Relaxed structures: Ga3P2As

In Ga3P2As, every P atom was replaced by N or Sb. Each began in the structure of Ga3P2As, and the atoms and the lattice relaxed within its symmetry.

Ga3P2As (P3m1), relaxed in r2SCAN (VASP):
{"group": "P3m1", "cell": {"a": 3.905, "c": 9.568}, "sites": [["As", "1b", "1/3", "2/3", 0.0837], ["Ga", "1a", 0, 0, 0.9933], ["Ga", "1b", "1/3", "2/3", 0.3397], ["Ga", "1c", "2/3", "1/3", 0.6667], ["P", "1a", 0, 0, 0.7469], ["P", "1c", "2/3", "1/3", 0.4196]]}

Ga3N2As (P3m1), relaxed in PBEsol (ABINIT):
{"group": "P3m1", "cell": {"a": 3.42, "c": 8.697}, "sites": [["As", "1b", "1/3", "2/3", 0.0918], ["Ga", "1a", 0, 0, 0.9519], ["Ga", "1b", "1/3", "2/3", 0.3748], ["Ga", "1c", "2/3", "1/3", 0.6641], ["N", "1a", 0, 0, 0.7289], ["N", "1c", "2/3", "1/3", 0.4385]]}
